Relaxed structures: PdNi

In PdNi, every Pd atom was replaced by Fe or Pt. Each began in the structure of PdNi, and the atoms and the lattice relaxed within its symmetry.

PdNi (Pmmn), spin-polarized, relaxed in PBEsol (VASP):
{"group": "Pmmn", "origin": 2, "cell": {"a": 2.652, "b": 3.591, "c": 5.307}, "sites": [["Ni", "2a", 0.25, 0.25, 0.8856], ["Pd", "2a", 0.25, 0.25, 0.3584]]}

FeNi (Pmmn), spin-polarized, relaxed in PBEsol (VASP):
{"group": "Pmmn", "origin": 2, "cell": {"a": 2.495, "b": 3.415, "c": 5.066}, "sites": [["Fe", "2a", 0.25, 0.25, 0.3654], ["Ni", "2a", 0.25, 0.25, 0.8731]]}

FeNi (Pmmn), held on the lattice of PdNi, spin-polarized, relaxed in PBEsol (VASP):
{"group": "Pmmn", "origin": 2, "cell": {"a": 2.652, "b": 3.591, "c": 5.307}, "sites": [["Fe", "2a", 0.25, 0.25, 0.3611], ["Ni", "2a", 0.25, 0.25, 0.8713]]}
